Crystal record: Pb2Mg3S4Se (R3m)

Pb2Mg3S4Se was built from Pb2Cd3S4Se (R3m; itself made from CdS by substitution) by replacing Cd by Mg.

We optimised the atoms and lattice with plane-wave r2SCAN in VASP, keeping the symmetry. We then ran the hybrid HSE06 (VASP) on the result. For comparison we relaxed it with PBEsol (VASP).

Computing times, on virtual CPUs of a shared Intel Xeon server
Method | k-points | One run
r2SCAN (VASP) | 7×7×7 | 3.7 min on 6 CPUs
PBEsol (VASP) | 7×7×7 | 4.3 min on 1 CPU
TM (VASP) | 7×7×7 | 9.5 min on 2 CPUs
HSE06 (VASP) | 4×4×4 | 6.6 min on 16 CPUs
One run is the wall time to compute the 10-atom cell from scratch, at fixed geometry with those k-points, plus any analysis of its bands, orbitals and charges, which differs between methods.

A machine-learned potential finds that this structure, once disturbed, distorts and gains at least 72 meV per atom. Spin-orbit coupling is left out of the properties listed below, though the crystal holds Pb. The formation energy's elemental references include the S8 molecule.

The crystal is trigonal (R3m). Its primitive cell in POSCAR format:
Pb2Mg3S4Se
1.0
-2.0615 3.5706 0
2.0615 3.5706 0
-2.0615 -1.1902 -18.742
S Se Mg Pb
4 1 3 2
Direct
0.5439 0.9121 0.3682
0.1544 0.6912 0.5368
0.765 0.47 0.705
0.3525 0.295 0.9425
0.9373 0.1255 0.1882
0.5883 0.8234 0.2351
0.1988 0.6024 0.4035
0.8094 0.3811 0.5717
0.9938 0.0125 0.0187
0.4066 0.1868 0.7803

Property | Method and value
Band gap (eV) | r2SCAN gives 1.13, HSE06 gives 1.50, PBEsol gives 0.91
Formation energy (eV/atom) | r2SCAN gives −1.118, PBEsol gives −0.916
Volume per atom (Å³) | r2SCAN gives 27.59, PBEsol gives 27.24
Harmonic-mean electron mass (m_e) | r2SCAN gives 0.807, PBEsol gives 0.713

In r2SCAN the gap is indirect; the valence edge is mainly S p and Se p; the conduction edge is mainly Pb p and S p.

At 0 K, the machine-learned potential PET-MAD-S 1.6 finds a vibration that is very soft or unstable.